Relaxed structures: SrMg4Zn

One point defect at a time was put into SrMg4Zn: Zn-on-Mg antisite (next to 2 Zn); Mg vacancy (next to 8 Mg, 2 Sr and 2 Zn); Sr-on-Mg antisite (next to 8 Mg, 2 Sr and 2 Zn). The perfect cell has 24 atoms. Its lattice was held, and the atoms relaxed.

SrMg4Zn (Pmma), relaxed in PBEsol:
{"group": "Pmma", "cell": {"a": 8.738, "b": 4.413, "c": 7.779}, "sites": [["Mg", "2a", 0, 0, 0], ["Mg", "2f", 0.25, 0.5, 0.0445], ["Mg", "4j", 0.0636, 0.5, 0.701], ["Sr", "2e", 0.25, 0, 0.3946], ["Zn", "2e", 0.25, 0, 0.801]]}

A neutral Zn-on-Mg antisite (next to 2 Zn) in SrMg4Zn (Pmma), 24-atom cell, relaxed in r2SCAN:
{"group": "C2/m", "cell": {"a": 15.755, "b": 8.891, "c": 11.782, "beta": 131.96}, "sites": [["Mg", "2b", 0, 0.5, 0], ["Mg", "4i", 0.2476, 0.5, 0.4979], ["Mg", "8j", 0.0981, 0.2453, 0.2413], ["Mg", "8j", 0.1385, 0.2516, 0.5674], ["Mg", "8j", 0.1771, 0.2487, 0.062], ["Sr", "4i", 0.0721, 0, 0.7496], ["Sr", "4i", 0.0743, 0.5, 0.7501], ["Zn", "2a", 0, 0, 0], ["Zn", "4i", 0.2121, 0, 0.2379], ["Zn", "4i", 0.2228, 0.5, 0.2486]]}

A neutral Zn-on-Mg antisite (next to 2 Zn) in SrMg4Zn (Pmma), 24-atom cell, relaxed in PBEsol:
{"group": "C2/m", "cell": {"a": 15.557, "b": 8.826, "c": 11.699, "beta": 131.68}, "sites": [["Mg", "2b", 0, 0.5, 0], ["Mg", "4i", 0.2477, 0.5, 0.4982], ["Mg", "8j", 0.0974, 0.2453, 0.2415], ["Mg", "8j", 0.1353, 0.2516, 0.5657], ["Mg", "8j", 0.1783, 0.2486, 0.0603], ["Sr", "4i", 0.0721, 0, 0.7501], ["Sr", "4i", 0.074, 0.5, 0.75], ["Zn", "2a", 0, 0, 0], ["Zn", "4i", 0.213, 0, 0.238], ["Zn", "4i", 0.2234, 0.5, 0.2488]]}

A neutral Mg vacancy (next to 8 Mg, 2 Sr and 2 Zn) in SrMg4Zn (Pmma), 24-atom cell, relaxed in r2SCAN:
{"group": "Fmm2", "cell": {"a": 8.891, "b": 17.523, "c": 15.755}, "sites": [["Mg", "4a", 0, 0, 0.1029], ["Mg", "8c", 0, 0.0901, 0.7715], ["Mg", "8c", 0, 0.0945, 0.2724], ["Mg", "8c", 0, 0.1544, 0.9786], ["Mg", "8c", 0, 0.1653, 0.4742], ["Mg", "8c", 0, 0.2473, 0.1461], ["Mg", "16e", 0.2399, 0.1218, 0.624], ["Sr", "8b", 0.25, 0.25, 0.3215], ["Sr", "8d", 0.2433, 0, 0.4296], ["Zn", "8b", 0.25, 0.25, 0.0277], ["Zn", "8d", 0.2445, 0, 0.2276]]}

A neutral Mg vacancy (next to 8 Mg, 2 Sr and 2 Zn) in SrMg4Zn (Pmma), 24-atom cell, relaxed in PBEsol:
{"group": "Fmm2", "cell": {"a": 8.826, "b": 17.476, "c": 15.557}, "sites": [["Mg", "4a", 0, 0, 0.1021], ["Mg", "8c", 0, 0.0905, 0.7745], ["Mg", "8c", 0, 0.0953, 0.2738], ["Mg", "8c", 0, 0.1536, 0.9766], ["Mg", "8c", 0, 0.1646, 0.4721], ["Mg", "8c", 0, 0.246, 0.1466], ["Mg", "16e", 0.2353, 0.1208, 0.6232], ["Sr", "8b", 0.25, 0.25, 0.3211], ["Sr", "8d", 0.2416, 0, 0.4302], ["Zn", "8b", 0.25, 0.25, 0.0275], ["Zn", "8d", 0.2443, 0, 0.2287]]}

A neutral Sr-on-Mg antisite (next to 8 Mg, 2 Sr and 2 Zn) in SrMg4Zn (Pmma), 24-atom cell, relaxed in r2SCAN:
{"group": "Fmm2", "cell": {"a": 8.891, "b": 17.523, "c": 15.755}, "sites": [["Mg", "4a", 0, 0, 0.1041], ["Mg", "8c", 0, 0.0907, 0.2823], ["Mg", "8c", 0, 0.0944, 0.7764], ["Mg", "8c", 0, 0.1591, 0.9752], ["Mg", "8c", 0, 0.163, 0.4685], ["Mg", "8c", 0, 0.2353, 0.6428], ["Mg", "16e", 0.2197, 0.1307, 0.1307], ["Sr", "4a", 0, 0, 0.5956], ["Sr", "8b", 0.25, 0.25, 0.3198], ["Sr", "8d", 0.2345, 0, 0.9239], ["Zn", "8b", 0.25, 0.25, 0.0238], ["Zn", "8d", 0.24, 0, 0.2261]]}

A neutral Sr-on-Mg antisite (next to 8 Mg, 2 Sr and 2 Zn) in SrMg4Zn (Pmma), 24-atom cell, relaxed in PBEsol:
{"group": "Fmm2", "cell": {"a": 8.826, "b": 17.476, "c": 15.557}, "sites": [["Mg", "4a", 0, 0, 0.1022], ["Mg", "8c", 0, 0.0919, 0.2825], ["Mg", "8c", 0, 0.0951, 0.7775], ["Mg", "8c", 0, 0.1584, 0.9739], ["Mg", "8c", 0, 0.1616, 0.4688], ["Mg", "8c", 0, 0.2371, 0.6444], ["Mg", "16e", 0.223, 0.1301, 0.1299], ["Sr", "4a", 0, 0, 0.5965], ["Sr", "8b", 0.25, 0.25, 0.3201], ["Sr", "8d", 0.2357, 0, 0.9237], ["Zn", "8b", 0.25, 0.25, 0.0235], ["Zn", "8d", 0.24, 0, 0.2263]]}
